Orthorhombic Ti5VFe6 from first principles

The starting structure is a calculated one from the Alexandria database (agm006068474).

The geometry is from PBEsol (VASP, 500 eV cutoff) under symmetry constraints. Single-point runs followed with v2-sregTM (VASP). Values from the machine-learned potential SevenNet-l3i5 follow a separate relaxation.

Computing times, on virtual CPUs of a shared Intel Xeon server
Method | k-points | One run
PBEsol (VASP) | 8×8×8 | 7.8 min on 16 CPUs
r2SCAN (VASP) | 8×8×8 | 15 min on 16 CPUs
v2-sregTM (VASP) | 8×8×8 | 40 min on 16 CPUs
SevenNet-l3i5 | n/a | 1.3 s on 1 CPU
One run is the wall time to compute the 12-atom cell from scratch, at fixed geometry with those k-points, plus any analysis of its bands, orbitals and charges, which differs between methods.

v2-sregTM is a simplified and regularised form of Tao and Mo's meta-GGA. The density of states is a broadened average over interpolated bands, and can be 20% or more from the value at the Fermi level itself. The spins were started parallel, and another order may lie lower.

The crystal is orthorhombic (Immm). Its primitive cell in POSCAR format:
Ti5VFe6
1.0
-4.0985 0 0
0 5.7988 0
2.0492 -2.8994 -6.1497
Ti V Fe
5 1 6
Direct
0 0 0
0.6652 0.6652 0.3303
0.3348 0.3348 0.6697
0.3328 0.8328 0.6657
0.6672 0.1672 0.3343
0 0.5 0
0.5 0.7455 0
0.5 0.2545 0
0.8355 0.0879 0.671
0.1645 0.9121 0.329
0.8355 0.583 0.671
0.1645 0.417 0.329

Property | Method and value
Formation energy (eV/atom) | PBEsol gives −0.425, SevenNet-l3i5 gives −0.444
Spin moment per atom (μB) | PBEsol gives 0.02, v2-sregTM gives 0.00
Volume per atom (Å³) | PBEsol gives 12.18, SevenNet-l3i5 gives 12.82
Bulk modulus (GPa) | SevenNet-l3i5 gives 204
Density of states within 0.4 eV of E_F (states/eV per atom) | PBEsol gives 0.84, v2-sregTM gives 0.75

It has no band gap in PBEsol, and the states at the Fermi level are mainly Fe d.

At 0 K, SevenNet-l3i5 finds no imaginary vibration in a supercell of 48 atoms.